Ca4InSb (P4/mmm)

The starting structure is a calculated one from the Alexandria database (agm003756848).

The geometry is from r2SCAN (our DFT code, 500 eV cutoff) under symmetry constraints. Single-point runs followed with MS-PBEl (VASP). Values from PBEsol (our DFT code) and the machine-learned potential PET-MAD-S 1.6 follow a separate relaxation.

Computing times, on virtual CPUs of a shared AMD EPYC server
Method | k-points | One run
r2SCAN (our DFT code) | 7×7×5 | 24 s on 1 CPU
r2SCAN (VASP) | 7×7×5 | not given
PBEsol (our DFT code) | 7×7×5 | 20 s on 1 CPU
MS-PBEl (VASP) | 7×7×5 | not given
r2SCAN+SOC (our DFT code) | 7×7×5 | 58 s on 1 CPU
HSE06 (our DFT code) | 4×4×3 | 43 s on 2 CPUs
PET-MAD-S 1.6 | n/a | under 1 s on 1 CPU
One run is the wall time to compute the 6-atom cell from scratch, at fixed geometry with those k-points, plus any analysis of its bands, orbitals and charges, which differs between methods.

MS-PBEl is a meta-GGA “made simple”, meant for molecules on metals. The density of states is a broadened average over interpolated bands, and can be 20% or more from the value at the Fermi level itself.

data_Ca4InSb
_symmetry_space_group_name_H-M 'P4/mmm'
_symmetry_Int_Tables_number 123
_cell_length_a 5.345
_cell_length_b 5.345
_cell_length_c 7.525
_cell_angle_alpha 90
_cell_angle_beta 90
_cell_angle_gamma 90
loop_
_atom_site_label
_atom_site_fract_x
_atom_site_fract_y
_atom_site_fract_z
Ca1 0 0.5 0.2406
In1 0 0 0
Sb1 0.5 0.5 0.5

Property | r2SCAN | PBEsol | PET-MAD-S 1.6 | MS-PBEl
Formation energy (eV/atom) | −0.740 | −0.597 | −0.762 | n/a
Volume per atom (Å³) | 35.83 | 34.66 | 35.76 | n/a
Bulk modulus (GPa) | n/a | 31 | 32 | n/a
Density of states at E_F (states/eV per atom) | 0.26 | 0.40 | n/a | 0.33
Shear modulus (GPa) | n/a | 18 | 18 | n/a
Debye temperature from elasticity (K) | n/a | 242 | 245 | n/a
Highest phonon at Γ (cm⁻¹) | n/a | 193 | 199 | n/a

It has no band gap in r2SCAN, and the states at the Fermi level are mainly In p and Ca d.

At 0 K, PBEsol finds no imaginary vibration at the zone centre.